Computed properties of Y4C2SbP (P-6m2)

Y4C2SbP was built from Sc4C2SbP (P-6m2) by replacing Sc by Y.

How was it computed?
We optimised the atoms and lattice with plane-wave r2SCAN in our DFT code, keeping the symmetry. For comparison we relaxed it with the hybrid HSE06 (our DFT code), PBEsol (our DFT code) and the machine-learned potential PET-OMat-S.

Computing times, on virtual CPUs of a shared AMD EPYC server
Method | k-points | One run
r2SCAN (our DFT code) | 13×13×3 | 70 s on 1 CPU
PBEsol (our DFT code) | 13×13×3 | 30 s on 1 CPU
r2SCAN+rVV10 (our DFT code) | 13×13×3 | 32 s on 1 CPU
r2SCAN-L (VASP) | 13×13×3 | not given
HISS (our DFT code) | 11×11×3 | 42 s on 8 CPUs
HSE06 (our DFT code) | 11×11×3 | 38 s on 8 CPUs
PET-OMat-S | n/a | under 1 s on 1 CPU
One run is the wall time to compute the 8-atom cell from scratch, at fixed geometry with those k-points, plus any analysis of its bands, orbitals and charges, which differs between methods.

The formation energy's elemental references include diamond-cubic C and orthorhombic P. HSE06 tends to make a metal's bands too wide and its moments too large, so a GGA is often nearer to measurement. The density of states is a broadened average over interpolated bands, and can be 20% or more from the value at the Fermi level itself.

Where are the atoms?
The crystal is hexagonal (P-6m2). Its primitive cell in POSCAR format:
Y4C2SbP
1.0
3.6886 0 0
-1.8443 3.1944 0
0 0 14.2758
C P Y Sb
2 1 4 1
Direct
0.6667 0.3333 0.2641
0.6667 0.3333 0.7359
0.3333 0.6667 0.5
0 0 0.3666
0 0 0.6334
0.3333 0.6667 0.1772
0.3333 0.6667 0.8228
0 0 0

What is known of its stability?
At 0 K, PBEsol finds an imaginary vibration in a supercell of 256 atoms, which may only come from too few k-points, though HSE06 finds no imaginary vibration at the zone centre.

What does the calculation predict?
Property | r2SCAN | HSE06 | PBEsol | PET-OMat-S
Formation energy (eV/atom) | −0.912 | −0.839 | −0.758 | −0.747
Volume per atom (Å³) | 21.03 | 20.89 | 20.29 | 20.96
Bulk modulus (GPa) | n/a | n/a | 94 | 83
Density of states at E_F (states/eV per atom) | 0.31 | 0.25 | 0.32 | n/a
Shear modulus (GPa) | n/a | n/a | 50 | 41
Debye temperature from elasticity (K) | n/a | n/a | 367 | 335

It has no band gap in r2SCAN, and the states at the Fermi level are mainly P p and Y d. It has none in HISS or HSE06 either.